Computed properties of Al3InGa4Sb8 (P1)

Al3InGa4Sb8 was derived from InGaSb2 (P3m1; itself made from InP by substitution) by rearranging the Ga and In atoms into a pattern of space group Cm, then replacing 75% of the In by Al in an ordered pattern.

The geometry is from PBEsol (VASP, 450 eV cutoff). Single-point runs followed with the hybrid HSE06 (VASP). Values from the machine-learned potential MACE-MPA-0 follow a separate relaxation.

Computing times, on virtual CPUs of a shared server
Method | k-points | One run
PBEsol (VASP) | 3×3×3 | 5.6 min on 2 CPUs
r2SCAN (VASP) | 3×3×3 | 5.9 min on 4 CPUs
HSE06 (VASP) | 2×2×2 | 9.2 min on 8 CPUs
MACE-MPA-0 | n/a | under 1 s on 1 CPU
One run is the wall time to compute the 16-atom cell from scratch, at fixed geometry with those k-points, plus any analysis of its bands, orbitals and charges, which differs between methods.

Property | Method and value
Band gap (eV) | PBEsol gives 0.12, HSE06 gives 0.89
Formation energy (eV/atom) | PBEsol gives −0.088, MACE-MPA-0 gives −0.160
Volume per atom (Å³) | PBEsol gives 29.54, MACE-MPA-0 gives 30.54
Bulk modulus (GPa) | MACE-MPA-0 gives 49

The PBEsol gap is so narrow that the bands may be crossed or inverted. Local-orbital PBE+D3(BJ) in the program CP2K has no result, as its relaxation didn't settle in 14 steps.

At 0 K, MACE-MPA-0 finds no imaginary vibration at the zone centre.

The crystal is triclinic (P1). Its primitive cell in fractional coordinates:
a, b, c = 8.398, 8.399, 8.717 Å; α, β, γ = 75°, 104.97°, 62.48°
Ga 0.6633 0.3253 0.8366
Ga 0.6629 0.3295 0.3318
Ga 0.1678 0.8319 0.836
Ga 0.2451 0.2501 0.9981
Al 0.1634 0.8324 0.3324
Al 0.7469 0.7465 0.9989
Al 0.2459 0.2484 0.4992
In 0.7468 0.745 0.501
Sb 0.5616 0.5581 0.0002
Sb 0.5548 0.5486 0.503
Sb 0.0599 0.0635 0.999
Sb 0.0586 0.0603 0.5015
Sb 0.4749 0.1423 0.8341
Sb 0.4668 0.1561 0.3253
Sb 0.9871 0.6424 0.844
Sb 0.9828 0.6418 0.3257